Computed properties of LaLuAl2O6 (P21/c)

LaLuAl2O6 was modelled from YLuAl2O6 (P21/c; itself made from LaLuO3 by substitution) by replacing Y by La.

r2SCAN: meta-GGA DFT (VASP), gave the structure
HSE03: hybrid DFT (VASP), at the r2SCAN geometry
PBEsol: plane-wave DFT (VASP), relaxed for itself

Computing times, on virtual CPUs of a shared Intel Xeon server
Method | k-points | One run
r2SCAN (VASP) | 3×4×4 | not given
r2SCAN (GPAW) | 3×4×4 | 60 min on 8 CPUs
PBEsol (VASP) | 3×4×4 | not given
mBJ (VASP) | 3×4×4 | not given
HSE03 (VASP) | 2×2×2 | not given
One run is the wall time to compute the 20-atom cell from scratch, at fixed geometry with those k-points, plus any analysis of its bands, orbitals and charges, which differs between methods.

A machine-learned potential finds that this structure, once disturbed, distorts and gains at least 92 meV per atom.

The crystal is monoclinic (P21/c). Its primitive cell in extended XYZ format, in Å:
20
Lattice="9.2383 0 -0.2563 0 5.253 0 -0.1757 0 5.3169" pbc="T T T"
O 0.956 3.161 2.022
O 0.869 4.719 4.68
O 8.106 2.092 3.039
O 3.736 3.381 1.712
O 5.414 0.755 0.69
O 3.648 4.498 4.371
O 2.537 0.852 1.482
O 8.194 0.534 0.38
O 5.326 1.872 3.348
O 6.614 3.478 0.92
O 2.449 1.775 4.14
O 6.526 4.401 3.579
Al 6.673 5.05 -0.035
Al 2.477 2.423 2.437
Al 2.389 0.203 5.095
Al 6.585 2.83 2.624
La -0.088 0 2.658
La 0 2.627 0
Lu 4.619 2.627 -0.128
Lu 4.531 0 2.53

Band gap (eV): r2SCAN gives 3.85, HSE03 gives 4.58, PBEsol gives 3.29
Formation energy (eV/atom): r2SCAN gives −3.409, PBEsol gives −3.160
Volume per atom (Å³): r2SCAN gives 12.89, PBEsol gives 12.72
Harmonic-mean electron mass (m_e): r2SCAN gives 1.457

In r2SCAN the gap is direct; the valence edge is mainly O p; the conduction edge is mainly La d.

At 0 K, the machine-learned potential SevenNet-l3i5 finds it unstable, with imaginary vibration at the zone centre (down to 90i cm⁻¹).